Crystal record: ScTaMn4 (P-6m2)

The starting structure is that of HfMn2 (P6_3/mmc), with Hf replaced by equal parts of Sc and Ta in one ordered arrangement.

Method
The geometry is from PBEsol (Quantum ESPRESSO, 50 Ry cutoff) under symmetry constraints. Values from the machine-learned potential PET-OMat-S follow a separate relaxation.

Computing times, on virtual CPUs of a shared server
Method | k-points | One run
PBEsol (Quantum ESPRESSO) | 7×7×4 | 3.4 min on 8 CPUs
r2SCAN+rVV10 (VASP) | 7×7×4 | not given
PET-OMat-S | n/a | under 1 s on 1 CPU
One run is the wall time to compute the 12-atom cell from scratch, at fixed geometry with those k-points, plus any analysis of its bands, orbitals and charges, which differs between methods.

The density of states is a broadened average over interpolated bands, and can be 20% or more from the value at the Fermi level itself. The properties listed below are for a state with no moment on Mn. The formation energy's elemental references include antiferromagnetic fcc Mn. The k-mesh alone can make changes of about 3% in the density of states, so its trend here is hardly resolved.

Structure
The crystal is hexagonal (P-6m2). Its primitive cell in POSCAR format:
ScTaMn4
1.0
2.3863 -4.1332 0
2.3863 4.1332 0
0 0 7.8676
Sc Mn Ta
2 8 2
Direct
0 0 0.1859
0 0 0.8141
0.8385 0.677 0.5
0.4955 0.5045 0
0.009 0.5045 0
0.323 0.1615 0.5
0.6667 0.3333 0.7478
0.6667 0.3333 0.2522
0.4955 0.991 0
0.8385 0.1615 0.5
0.3333 0.6667 0.6878
0.3333 0.6667 0.3122

Stability
At 0 K, PET-OMat-S finds no imaginary vibration in a supercell of 48 atoms.

Properties
Method | Formation energy (eV/atom) | Volume per atom (Å³) | Bulk modulus (GPa) | Density of states within 0.4 eV of E_F (states/eV per atom)
PBEsol | −0.219 | 12.93 | n/a | 1.29
PET-OMat-S | −0.220 | 13.44 | 168 | n/a

It has no band gap in PBEsol, and the states at the Fermi level are mainly Mn d.